Tetragonal Ag3CuAl3 from first principles

The starting structure is that of Ag (Fm-3m), with 1/7 of the Ag replaced by Cu and 3/7 of the Ag replaced by Al in one ordered arrangement.

Method
Structure relaxed by r2SCAN in our DFT code. Relaxed separately: PBEsol (our DFT code) and the machine-learned potential MACE-MPA-0.

Computing times, on virtual CPUs of a shared AMD EPYC server
Method | k-points | One run
r2SCAN (our DFT code) | 13×13×13 | 2.6 min on 1 CPU
r2SCAN (VASP) | 13×13×13 | not given
PBEsol (our DFT code) | 13×13×13 | 2 min on 1 CPU
r2SCAN+rVV10 (our DFT code) | 13×13×13 | 83 s on 1 CPU
HSE06 (our DFT code) | 12×12×12 | 78 s on 16 CPUs
HISS (our DFT code) | 12×12×12 | 62 s on 16 CPUs
MACE-MPA-0 | n/a | under 1 s on 1 CPU
One run is the wall time to compute the 7-atom cell from scratch, at fixed geometry with those k-points, plus any analysis of its bands, orbitals and charges, which differs between methods.

The density of states is a broadened average over interpolated bands, and can be 20% or more from the value at the Fermi level itself.

Structure
The crystal is tetragonal (I4mm). Its primitive cell in extended XYZ format, in Å:
7
Lattice="0 -2.9758 0 -2.9758 0 0 -1.4879 1.4879 -12.2164" pbc="T T T"
Al -2.976 0 -0.26
Al -1.488 -1.488 -5.1
Al -1.488 -1.488 -8.795
Cu -1.488 -1.488 -1.59
Ag -2.976 0 -3.32
Ag -2.976 0 -6.953
Ag -2.976 0 -10.632

Stability
At 0 K, MACE-MPA-0 finds no imaginary vibration in a supercell of 28 atoms.

Properties
Property | r2SCAN | PBEsol | MACE-MPA-0
Formation energy (eV/atom) | −0.017 | −0.070 | −0.047
Volume per atom (Å³) | 15.45 | 15.24 | 15.85
Bulk modulus (GPa) | n/a | n/a | 85
Density of states at E_F (states/eV per atom) | 0.25 | 0.27 | n/a
Highest phonon at Γ (cm⁻¹) | n/a | 265 | 236

It has no band gap in r2SCAN. It has none in HSE06 or HISS either. The force field EAM has no result, as it relaxes the parent to another structure.